Monoclinic SrErFe4O7 from first principles

The starting structure is that of BaYFe4O7 (I-4), with Y replaced by Er, and Ba replaced by Sr.

VASP relaxed the atoms and the lattice in PBE+U, with PBE PAW potentials (O, Fe_pv, Sr_sv, Er_3), a 520 eV cutoff, Gaussian smearing of 0.05 eV, U = 5.3 eV on Fe d and 4×4×3 k-points along the computed cell's own vectors. r2SCAN was run once at that geometry, with no U, from the same starting spins. The spins are collinear and spin–orbit coupling is left out, so no moment has an orbital part. An atom's moment is the part within a sphere round it, so the atoms' moments needn't add up to the cell's. In a test, such moments on V to Ni lay typically 0.2 to 0.4 μB from measured ordered moments. In a test, a search of spin orders like the one below ended with antiparallel spins for three in four known antiferromagnets, and with parallel ones for seven in eight ferromagnets.

Computing times, on virtual CPUs of a shared server
Method | k-points | Work | Runs | Total CPU time
PBE+U (VASP) | 4×4×3 | 1 cell of 26 atoms, relaxed | 13 | 17 h
r2SCAN (VASP) | 4×4×3 | 1 cell of 26 atoms, fixed geometry | 1 | 3.1 h
A total includes any relaxation, mostly from another method's geometry, and further runs for band edges, spin states, other properties or references, whose cells and meshes can differ.

A machine-learned potential finds that the relaxed structure, once disturbed, distorts and gains about 17 meV per atom or more. The 4f electrons of Er are frozen in the core, as in Er³⁺, so no computed moment includes theirs. By Hund's rules the free ion has 9 μB, from spin and orbit together, and a crystal's field can lower that. The PBE+U formation energy is against the pure elements, each relaxed by the same method but with no U on Fe. It includes the fitted corrections of Wang et al. (2021) that the Materials Project uses: −0.687 eV for each O and −2.256 eV for each Fe. In a test on known compounds, such values lay typically 0.05 eV per atom from measured enthalpies, and over 0.18 in one case of ten. It doesn't show whether the crystal is stable against other compounds.

The crystal is monoclinic (C2). Its 26-atom cell in fractional coordinates:
a, b, c = 6.414, 6.414, 8.726 Å; α, β, γ = 90.42°, 89.58°, 89.06°
O 0.7904 0.2794 0.0644
O 0.7794 0.2904 0.4356
O 0.4062 0.5371 0.2528
O 0.0371 0.9062 0.2472
O 0.747 0.747 0
O 0.2444 0.2444 0
O 0.4922 0.9922 0.25
O 0.2904 0.7794 0.5644
O 0.2794 0.7904 0.9356
O 0.9062 0.0371 0.7528
O 0.5371 0.4062 0.7472
O 0.247 0.247 0.5
O 0.7444 0.7444 0.5
O 0.9922 0.4922 0.75
Fe 0.7746 0.9864 0.36
Fe 0.4864 0.2746 0.14
Fe 0.2582 0.9774 0.3963
Fe 0.4774 0.7582 0.1037
Fe 0.2746 0.4864 0.86
Fe 0.9864 0.7746 0.64
Fe 0.7582 0.4774 0.8963
Fe 0.9774 0.2582 0.6037
Sr 0.0032 0.5032 0.25
Sr 0.5032 0.0032 0.75
Er 0.0035 0.0035 0
Er 0.5035 0.5035 0.5

Spin moments in μB, without the 4f electrons of Er, in the same order of atoms:
PBE+U: 0.12 0.12 −0.02 −0.02 0.00 0.00 −0.13 −0.12 −0.12 0.02 0.02 0.00 0.00 0.13 3.68 3.68 −3.94 −3.94 −3.68 −3.68 3.94 3.94 0.00 0.00 0.00 0.00
r2SCAN: 0.18 0.18 0.00 0.00 0.00 0.00 −0.09 −0.18 −0.18 0.00 0.00 0.00 0.00 0.09 3.56 3.56 −3.70 −3.70 −3.56 −3.56 3.70 3.70 0.00 0.00 0.00 0.00

Property | Method and value
Net spin moment of the 26-atom cell, without the 4f electrons of Er | PBE+U gives 0.00 μB, r2SCAN gives 0.00 μB
Formation energy | PBE+U gives −2.229 eV/atom
Volume | PBE+U gives 13.80 Å³ per atom

In PBE+U the state given has antiparallel spins that cancel, and a gap at the computed k-points. Its spins started with sizes of 5 μB on Fe. The cell was doubled to hold this order. The crystal was first relaxed from a start with parallel spins, and two other patterns of signs were then tried at that geometry. The lower lay 55 meV per atom of Fe below the first state, so it was relaxed in its turn and is the one given. The first had parallel spins, with a net moment of 34.00 μB for this cell. An order that wasn't tried may lie lower. The relaxation kept the symmetry of the atoms and their starting spins. Any distortions of under 0.02 Å were then averaged out. The crystal started in the space group I-4 and ended in C2. That change may belong to this one state at 0 K, and need not be seen in a sample.